Relaxed structures: Mn12Ge5

One point defect at a time was put into Mn12Ge5: Mn vacancy (9-fold site); Mn-on-Ge antisite (10-fold site); Ge vacancy (11-fold site). The perfect cell has 34 atoms. Its lattice was held, and the atoms relaxed.

Mn12Ge5 (R32), spin-polarized, relaxed in r2SCAN:
{"group": "R32", "cell": {"a": 7.104, "c": 16.962}, "sites": [["Ge", "6c", 0, 0, 0.1542], ["Ge", "9d", 0, 0.3531, 0], ["Mn", "3a", 0, 0, 0], ["Mn", "6c", 0, 0, 0.3823], ["Mn", "9e", 0, 0.2563, 0.5], ["Mn", "18f", 0.0282, 0.636, 0.4151]]}

A neutral Mn vacancy (9-fold site) in Mn12Ge5 (R32), 34-atom cell, spin-polarized, relaxed in r2SCAN:
{"group": "R3", "cell": {"a": 7.104, "c": 33.925}, "sites": [["Ge", "3a", 0, 0, 0.0779], ["Ge", "3a", 0, 0, 0.4227], ["Ge", "3a", 0, 0, 0.5772], ["Ge", "3a", 0, 0, 0.9238], ["Ge", "9b", 0.0008, 0.6481, 0.0012], ["Ge", "9b", 0.0142, 0.7034, 0.8302], ["Mn", "3a", 0, 0, 0.001], ["Mn", "3a", 0, 0, 0.1864], ["Mn", "3a", 0, 0, 0.3112], ["Mn", "3a", 0, 0, 0.5001], ["Mn", "3a", 0, 0, 0.6907], ["Mn", "9b", 0.0006, 0.7586, 0.2496], ["Mn", "9b", 0.0007, 0.7475, 0.7504], ["Mn", "9b", 0.023, 0.3925, 0.7927], ["Mn", "9b", 0.0299, 0.3952, 0.2931], ["Mn", "9b", 0.0578, 0.3619, 0.0427], ["Mn", "9b", 0.0654, 0.365, 0.5414]]}

A neutral Mn vacancy (9-fold site) in Mn12Ge5 (R32), 34-atom cell, spin-polarized, relaxed in PBEsol (doubtful):
{"group": "R3", "cell": {"a": 6.758, "c": 30.97}, "sites": [["Ge", "3a", 0, 0, 0.081], ["Ge", "3a", 0, 0, 0.419], ["Ge", "3a", 0, 0, 0.5783], ["Ge", "3a", 0, 0, 0.9207], ["Ge", "9b", 0.0027, 0.6508, 0.9996], ["Ge", "9b", 0.0574, 0.679, 0.8361], ["Mn", "3a", 0, 0, 0.0005], ["Mn", "3a", 0, 0, 0.3022], ["Mn", "3a", 0, 0, 0.4983], ["Mn", "3a", 0, 0, 0.6954], ["Mn", "3a", 0, 0, 0.8096], ["Mn", "9b", 0.0029, 0.7558, 0.7509], ["Mn", "9b", 0.0176, 0.3772, 0.2918], ["Mn", "9b", 0.024, 0.3359, 0.1252], ["Mn", "9b", 0.0359, 0.3469, 0.0407], ["Mn", "9b", 0.0522, 0.3494, 0.5394], ["Mn", "9b", 0.0928, 0.6697, 0.9161]]}

A neutral Mn-on-Ge antisite (10-fold site) in Mn12Ge5 (R32), 34-atom cell, spin-polarized, relaxed in r2SCAN:
{"group": "R3", "cell": {"a": 7.104, "c": 33.925}, "sites": [["Ge", "3a", 0, 0, 0.0772], ["Ge", "3a", 0, 0, 0.4234], ["Ge", "3a", 0, 0, 0.5777], ["Ge", "9b", 0.0031, 0.6503, 0.9986], ["Ge", "9b", 0.0204, 0.6841, 0.8356], ["Mn", "3a", 0, 0, 0.0006], ["Mn", "3a", 0, 0, 0.1913], ["Mn", "3a", 0, 0, 0.308], ["Mn", "3a", 0, 0, 0.4986], ["Mn", "3a", 0, 0, 0.6889], ["Mn", "3a", 0, 0, 0.8125], ["Mn", "3a", 0, 0, 0.9192], ["Mn", "9b", 0.0224, 0.3893, 0.2914], ["Mn", "9b", 0.032, 0.3005, 0.1255], ["Mn", "9b", 0.046, 0.3474, 0.5409], ["Mn", "9b", 0.0639, 0.3644, 0.0419], ["Mn", "9b", 0.079, 0.6698, 0.9165], ["Mn", "9b", 0.0875, 0.6678, 0.4172]]}

A neutral Mn-on-Ge antisite (10-fold site) in Mn12Ge5 (R32), 34-atom cell, spin-polarized, relaxed in PBEsol (doubtful):
{"group": "R3", "cell": {"a": 6.758, "c": 30.97}, "sites": [["Ge", "3a", 0, 0, 0.42], ["Ge", "3a", 0, 0, 0.5784], ["Ge", "3a", 0, 0, 0.9238], ["Ge", "9b", 0.0059, 0.6542, 0.0006], ["Ge", "9b", 0.02, 0.6797, 0.8306], ["Mn", "3a", 0, 0, 0.0058], ["Mn", "3a", 0, 0, 0.0863], ["Mn", "3a", 0, 0, 0.1923], ["Mn", "3a", 0, 0, 0.3032], ["Mn", "3a", 0, 0, 0.5005], ["Mn", "3a", 0, 0, 0.6933], ["Mn", "3a", 0, 0, 0.8057], ["Mn", "9b", 0.0008, 0.356, 0.7915], ["Mn", "9b", 0.0039, 0.7613, 0.2489], ["Mn", "9b", 0.004, 0.7595, 0.749], ["Mn", "9b", 0.0215, 0.3783, 0.2933], ["Mn", "9b", 0.0384, 0.3459, 0.0428], ["Mn", "9b", 0.0573, 0.3654, 0.5403]]}

A neutral Ge vacancy (11-fold site) in Mn12Ge5 (R32), 34-atom cell, spin-polarized, relaxed in r2SCAN:
{"group": "C2", "cell": {"a": 12.304, "b": 7.104, "c": 12.029, "beta": 109.93}, "sites": [["Ge", "2a", 0, 0.3583, 0], ["Ge", "4c", 0.0769, 0.0049, 0.2295], ["Ge", "4c", 0.0782, 0.5096, 0.7362], ["Ge", "4c", 0.1726, 0.822, 0.0036], ["Ge", "4c", 0.1833, 0.3152, 0.5013], ["Mn", "2a", 0, 0.0077, 0], ["Mn", "2b", 0, 0.54, 0.5], ["Mn", "4c", 0.0072, 0.1913, 0.6309], ["Mn", "4c", 0.0181, 0.6722, 0.1232], ["Mn", "4c", 0.1051, 0.7131, 0.3692], ["Mn", "4c", 0.109, 0.2179, 0.8774], ["Mn", "4c", 0.1215, 0.8801, 0.7544], ["Mn", "4c", 0.1313, 0.9574, 0.5427], ["Mn", "4c", 0.1424, 0.3865, 0.255], ["Mn", "4c", 0.1925, 0.497, 0.065], ["Mn", "4c", 0.2214, 0.1211, 0.1232], ["Mn", "4c", 0.2256, 0.6068, 0.6243], ["Mn", "4c", 0.2414, 0.2274, 0.7437]]}

A neutral Ge vacancy (11-fold site) in Mn12Ge5 (R32), 34-atom cell, spin-polarized, relaxed in PBEsol (doubtful):
{"group": "C2", "cell": {"a": 11.705, "b": 6.758, "c": 11.036, "beta": 110.7}, "sites": [["Ge", "2a", 0, 0.3515, 0], ["Ge", "4c", 0.0775, 0.9968, 0.2485], ["Ge", "4c", 0.0791, 0.5068, 0.7362], ["Ge", "4c", 0.17, 0.3285, 0.4985], ["Ge", "4c", 0.1743, 0.8219, 0.0008], ["Mn", "2a", 0, 0.0013, 0], ["Mn", "2b", 0, 0.5633, 0.5], ["Mn", "4c", 0.0234, 0.6705, 0.1249], ["Mn", "4c", 0.0286, 0.1872, 0.6199], ["Mn", "4c", 0.1123, 0.1931, 0.8743], ["Mn", "4c", 0.1201, 0.8766, 0.7313], ["Mn", "4c", 0.1212, 0.6818, 0.3813], ["Mn", "4c", 0.1327, 0.3791, 0.2563], ["Mn", "4c", 0.1524, 0.9728, 0.5423], ["Mn", "4c", 0.1988, 0.4958, 0.0894], ["Mn", "4c", 0.2163, 0.1346, 0.1253], ["Mn", "4c", 0.221, 0.6313, 0.6228], ["Mn", "4c", 0.2465, 0.2407, 0.743]]}
